Crystal record: Zr4AuC2As (P-6m2)

This crystal was built from Ti4AuC2As (P-6m2) by replacing Ti by Zr.

How was it computed?
The geometry is from r2SCAN (VASP, 520 eV cutoff) under symmetry constraints. Values from PBEsol (GPAW) and the machine-learned potential PET-OMat-S follow a separate relaxation.

Computing times, on virtual CPUs of a shared Intel Xeon server
Method | k-points | One run
r2SCAN (VASP) | 14×14×3 | not given
PBEsol (GPAW) | 14×14×3 | 2.6 min on 2 CPUs
PET-OMat-S | n/a | under 1 s on 1 CPU
One run is the wall time to compute the 8-atom cell from scratch, at fixed geometry with those k-points, plus any analysis of its bands, orbitals and charges, which differs between methods.

The formation energy's elemental references include diamond-cubic C. The density of states is a broadened average over interpolated bands, and can be 20% or more from the value at the Fermi level itself.

What does the calculation predict?
Formation energy (eV/atom): r2SCAN gives −0.992, PBEsol gives −0.910, PET-OMat-S gives −0.882
Volume per atom (Å³): r2SCAN gives 16.76, PBEsol gives 16.23, PET-OMat-S gives 16.82
Bulk modulus (GPa): PET-OMat-S gives 147
Density of states at E_F (states/eV per atom): r2SCAN gives 0.46, PBEsol gives 0.54

It has no band gap in r2SCAN, and the states at the Fermi level are mainly Zr d.

What is known of its stability?
At 0 K, PET-OMat-S finds no imaginary vibration in a supercell of 32 atoms.

Where are the atoms?
The crystal is hexagonal (P-6m2). Its primitive cell in POSCAR format:
Zr4AuC2As
1.0
1.7139 0 2.9686
1.7139 0 -2.9686
0 13.1747 0
C Zr As Au
2 4 1 1
Direct
0.6667 0.3333 0.2599
0.6667 0.3333 0.7401
0 0 0.3561
0 0 0.6439
0.3333 0.6667 0.163
0.3333 0.6667 0.837
0.3333 0.6667 0.5
0 0 0